Relaxed structures: HgZn6S5Se2

In HgZn6S5Se2, one S atom in 15 (site 1 of 5) was replaced by N or As. All runs used one cell of 42 atoms, in which the atoms and the lattice relaxed.

HgZn6S5Se2 (Cm), relaxed in r2SCAN:
{"group": "Cm", "cell": {"a": 6.749, "b": 3.897, "c": 22.725, "beta": 95.68}, "sites": [["Hg", "2a", 0.2881, 0, 0.8647], ["S", "2a", 0.1766, 0, 0.5297], ["S", "2a", 0.2527, 0.5, 0.2582], ["S", "2a", 0.3252, 0, 0.9755], ["S", "2a", 0.3885, 0.5, 0.6656], ["S", "2a", 0.4647, 0, 0.3939], ["Se", "2a", 0.0387, 0, 0.1159], ["Se", "2a", 0.1019, 0.5, 0.8059], ["Zn", "2a", 0.0025, 0, 0.0075], ["Zn", "2a", 0.066, 0.5, 0.6979], ["Zn", "2a", 0.1422, 0, 0.4266], ["Zn", "2a", 0.2185, 0.5, 0.1554], ["Zn", "2a", 0.3541, 0.5, 0.5624], ["Zn", "2a", 0.4303, 0, 0.2908]]}

HgZn6S5Se2 (started in Cm), relaxed in PBEsol (doubtful: it relaxed to a cell whose proportions differ from the given one's by over 8%):
{"group": "R3m", "cell": {"a": 3.873, "c": 67.383}, "sites": [["Hg", "3a", 0, 0, 0.7118], ["S", "3a", 0, 0, 0.1114], ["S", "3a", 0, 0, 0.2473], ["S", "3a", 0, 0, 0.5353], ["S", "3a", 0, 0, 0.675], ["S", "3a", 0, 0, 0.8234], ["Se", "3a", 0, 0, 0.398], ["Se", "3a", 0, 0, 0.9615], ["Zn", "3a", 0, 0, 0.1459], ["Zn", "3a", 0, 0, 0.2815], ["Zn", "3a", 0, 0, 0.4341], ["Zn", "3a", 0, 0, 0.5698], ["Zn", "3a", 0, 0, 0.8578], ["Zn", "3a", 0, 0, 0.9977]]}

HgZn6S5Se2 (Cm), relaxed in HSE06:
{"group": "Cm", "cell": {"a": 6.798, "b": 3.925, "c": 22.802, "beta": 95.7}, "sites": [["Hg", "2a", 0.2879, 0, 0.8637], ["S", "2a", 0.1768, 0, 0.5303], ["S", "2a", 0.2526, 0.5, 0.2579], ["S", "2a", 0.3249, 0, 0.9744], ["S", "2a", 0.3889, 0.5, 0.6666], ["S", "2a", 0.4647, 0, 0.3941], ["Se", "2a", 0.0383, 0, 0.1152], ["Se", "2a", 0.1024, 0.5, 0.8073], ["Zn", "2a", 0.0023, 0, 0.0066], ["Zn", "2a", 0.0664, 0.5, 0.6989], ["Zn", "2a", 0.1423, 0, 0.4268], ["Zn", "2a", 0.2181, 0.5, 0.1547], ["Zn", "2a", 0.3544, 0.5, 0.563], ["Zn", "2a", 0.4301, 0, 0.2906]]}

N substituting for S (site 1 of 5) in HgZn6S5Se2 (Cm), 1 in 15, spin-polarized, relaxed in r2SCAN:
42
Lattice="5.7747 3.3339 0.0001 -0.0002 6.668 -0.0001 -1.9246 1.1112 22.5765" pbc="T T T"
S 0.009 4.44 0.508
S 3.85 4.455 0.509
S 1.917 7.774 0.509
Hg 0.003 4.443 2.976
Hg 3.851 4.449 2.976
Hg 1.922 7.777 2.976
Se 0.001 2.223 4.393
Se 1.925 5.556 4.393
Se 3.849 8.891 4.385
Zn 0.002 2.224 6.879
Zn 1.925 5.555 6.879
Zn 3.848 8.892 6.873
S 1.925 3.334 7.595
S -0.001 6.668 7.585
S 3.85 6.669 7.585
Zn 1.925 3.334 9.975
Zn -0.001 6.668 9.959
Zn 3.85 6.669 9.959
S -0.005 4.448 10.677
S 3.854 4.448 10.677
S 1.924 7.774 10.677
Zn -0.008 4.45 13.054
Zn 3.857 4.45 13.054
Zn 1.925 7.771 13.054
S 0.016 2.232 13.767
S 1.925 5.538 13.767
S 3.833 8.9 13.767
Zn 0.284 2.387 16.145
Zn 1.925 5.228 16.145
Zn 3.566 9.054 16.145
N 1.925 3.334 16.733
S 0 6.668 16.702
S 3.85 6.668 16.702
Zn 1.926 3.333 18.651
Zn 0.001 6.667 18.965
Zn 3.851 6.667 18.965
Se 0.048 4.418 19.879
Se 3.803 4.418 19.879
Se 1.925 7.833 19.879
Zn 0.014 4.437 22.281
Zn 3.838 4.437 22.281
Zn 1.925 7.794 22.281

N substituting for S (site 1 of 5) in HgZn6S5Se2 (Cm), 1 in 15, spin-polarized, relaxed in PBEsol (doubtful: it relaxed to a cell whose proportions differ from the given one's by over 8%):
42
Lattice="5.7382 3.3128 0 -0.0001 6.6258 0 -1.9126 1.1042 22.4281" pbc="T T T"
S 0.009 4.412 0.51
S 3.826 4.427 0.511
S 1.904 7.725 0.511
Hg 0.005 4.414 2.958
Hg 3.827 4.421 2.959
Hg 1.91 7.726 2.959
Se 0.002 2.209 4.362
Se 1.914 5.52 4.362
Se 3.826 8.834 4.352
Zn 0.001 2.21 6.83
Zn 1.912 5.52 6.83
Zn 3.823 8.836 6.822
S 1.913 3.313 7.544
S -0.002 6.626 7.534
S 3.825 6.627 7.534
Zn 1.913 3.313 9.907
Zn -0.001 6.626 9.891
Zn 3.825 6.627 9.891
S -0.005 4.42 10.607
S 3.829 4.421 10.607
S 1.912 7.725 10.607
Zn -0.007 4.421 12.967
Zn 3.832 4.421 12.967
Zn 1.912 7.723 12.967
S 0.014 2.217 13.677
S 1.912 5.505 13.677
S 3.811 8.843 13.677
Zn 0.277 2.369 16.042
Zn 1.912 5.202 16.042
Zn 3.548 8.994 16.042
N 1.913 3.313 16.617
S 0 6.626 16.583
S 3.825 6.626 16.583
Zn 1.913 3.312 18.528
Zn 0 6.625 18.838
Zn 3.826 6.625 18.838
Se 3.776 4.388 19.75
Se 1.913 7.788 19.75
Se 0.05 4.388 19.75
Zn 0.013 4.41 22.143
Zn 3.814 4.41 22.143
Zn 1.913 7.744 22.143

N substituting for S (site 1 of 5) in HgZn6S5Se2 (Cm), 1 in 15, spin-polarized, relaxed in HSE06:
42
Lattice="5.8131 3.3559 0.0002 -0.0003 6.7122 -0.0002 -1.9369 1.1183 22.6724" pbc="T T T"
S 0.009 4.469 0.539
S 3.876 4.484 0.539
S 1.929 7.826 0.539
Hg 0.004 4.472 3.009
Hg 3.874 4.476 3.009
Hg 1.935 7.831 3.009
Se 0 2.237 4.377
Se 1.938 5.594 4.377
Se 3.876 8.949 4.371
Zn 0.002 2.238 6.89
Zn 1.938 5.591 6.89
Zn 3.874 8.95 6.886
S 1.939 3.355 7.604
S 0 6.711 7.594
S 3.876 6.712 7.594
Zn 1.938 3.356 10.006
Zn 0 6.712 9.99
Zn 3.876 6.712 9.99
S -0.004 4.477 10.709
S 3.88 4.477 10.709
S 1.938 7.825 10.709
Zn -0.007 4.479 13.106
Zn 3.882 4.479 13.106
Zn 1.937 7.823 13.106
S 0.016 2.247 13.821
S 1.937 5.575 13.821
S 3.859 8.959 13.821
Zn 0.291 2.406 16.214
Zn 1.937 5.257 16.214
Zn 3.583 9.118 16.214
N 1.937 3.356 16.812
S 0 6.712 16.781
S 3.875 6.712 16.781
Zn 1.938 3.356 18.733
Zn 0.001 6.712 19.052
Zn 3.876 6.711 19.052
Se 0.049 4.447 19.982
Se 3.828 4.446 19.982
Se 1.939 7.886 19.982
Zn 0.015 4.466 22.401
Zn 3.863 4.466 22.402
Zn 1.939 7.845 22.402

As substituting for S (site 1 of 5) in HgZn6S5Se2 (Cm), 1 in 15, spin-polarized, relaxed in r2SCAN:
42
Lattice="5.8421 3.3729 0.0001 -0.0001 6.7459 -0.0001 -1.9468 1.124 22.7472" pbc="T T T"
S -0.008 4.502 0.587
S 3.894 4.488 0.587
S 1.955 7.875 0.587
Hg -0.002 4.498 3.069
Hg 3.895 4.494 3.069
Hg 1.951 7.871 3.069
Se 0 2.248 4.428
Se 1.948 5.622 4.428
Se 3.895 8.994 4.435
Zn -0.001 2.247 6.899
Zn 1.948 5.623 6.899
Zn 3.897 8.993 6.904
S 1.947 3.373 7.6
S 0.001 6.746 7.608
S 3.895 6.745 7.608
Zn 1.947 3.373 9.956
Zn 0.001 6.746 9.969
Zn 3.895 6.745 9.969
S 0.004 4.495 10.674
S 3.891 4.495 10.674
S 1.948 7.874 10.674
Zn 0.013 4.49 13.034
Zn 3.882 4.49 13.034
Zn 1.948 7.885 13.034
S -0.018 2.238 13.742
S 1.948 5.642 13.742
S 3.913 8.984 13.743
Zn -0.014 2.241 16.106
Zn 1.947 5.638 16.106
Zn 3.909 8.986 16.106
As 1.947 3.373 16.888
S 0 6.746 16.869
S 3.895 6.746 16.87
Zn 1.948 3.372 19.236
Zn 0 6.746 19.193
Zn 3.895 6.746 19.193
Se -0.014 4.505 20.151
Se 3.91 4.505 20.152
Se 1.948 7.853 20.152
Zn -0.012 4.504 22.57
Zn 3.907 4.504 22.57
Zn 1.948 7.856 22.57

As substituting for S (site 1 of 5) in HgZn6S5Se2 (Cm), 1 in 15, spin-polarized, relaxed in PBEsol (doubtful: it relaxed to a cell whose proportions differ from the given one's by over 8%):
42
Lattice="5.8064 3.3522 0.0002 -0.0001 6.7046 -0.0002 -1.9346 1.117 22.5913" pbc="T T T"
S -0.009 4.475 0.588
S 3.871 4.459 0.588
S 1.944 7.827 0.588
Hg -0.001 4.47 3.049
Hg 3.872 4.465 3.049
Hg 1.94 7.823 3.049
Se 0.001 2.234 4.393
Se 1.937 5.587 4.393
Se 3.873 8.938 4.401
Zn -0.001 2.234 6.849
Zn 1.936 5.589 6.849
Zn 3.873 8.938 6.855
S 1.935 3.352 7.544
S 0.001 6.705 7.553
S 3.871 6.703 7.553
Zn 1.935 3.353 9.886
Zn 0 6.705 9.899
Zn 3.871 6.704 9.9
S 0.004 4.468 10.599
S 3.867 4.467 10.599
S 1.936 7.827 10.599
Zn 0.013 4.462 12.945
Zn 3.858 4.462 12.945
Zn 1.935 7.837 12.945
S -0.019 2.224 13.647
S 1.935 5.608 13.647
S 3.889 8.929 13.648
Zn -0.019 2.224 15.994
Zn 1.935 5.609 15.994
Zn 3.89 8.928 15.995
As 1.935 3.352 16.768
S 0 6.705 16.75
S 3.871 6.704 16.751
Zn 1.937 3.351 19.109
Zn 0.001 6.704 19.058
Zn 3.872 6.704 19.058
Se -0.014 4.478 20.016
Se 3.887 4.478 20.017
Se 1.936 7.804 20.016
Zn -0.012 4.477 22.425
Zn 3.885 4.477 22.426
Zn 1.936 7.806 22.425

As substituting for S (site 1 of 5) in HgZn6S5Se2 (Cm), 1 in 15, spin-polarized, relaxed in HSE06:
42
Lattice="5.8829 3.3977 -0.0006 0.001 6.7936 0.0006 -1.9639 1.1338 22.8387" pbc="T T T"
S -0.007 4.534 0.618
S 3.922 4.521 0.616
S 1.97 7.931 0.617
Hg -0.002 4.531 3.097
Hg 3.92 4.527 3.096
Hg 1.964 7.929 3.096
Se -0.002 2.265 4.413
Se 1.96 5.664 4.413
Se 3.922 9.059 4.42
Zn -0.003 2.265 6.91
Zn 1.959 5.664 6.91
Zn 3.922 9.059 6.915
S 1.958 3.399 7.607
S -0.001 6.795 7.616
S 3.92 6.795 7.615
Zn 1.959 3.398 9.986
Zn 0 6.795 9.998
Zn 3.921 6.795 9.998
S 0.002 4.528 10.703
S 3.917 4.528 10.702
S 1.961 7.931 10.703
Zn 0.011 4.523 13.083
Zn 3.91 4.524 13.083
Zn 1.961 7.94 13.083
S -0.019 2.255 13.791
S 1.96 5.683 13.791
S 3.939 9.049 13.791
Zn -0.018 2.256 16.173
Zn 1.96 5.682 16.173
Zn 3.939 9.05 16.173
S 0 6.795 16.947
S 3.921 6.795 16.946
As 1.96 3.398 16.968
Zn 1.96 3.398 19.336
Zn -0.001 6.795 19.289
Zn 3.921 6.795 19.288
Se -0.017 4.539 20.249
Se 3.936 4.54 20.249
Se 1.96 7.909 20.25
Zn -0.016 4.538 22.677
Zn 3.932 4.539 22.677
Zn 1.959 7.914 22.677
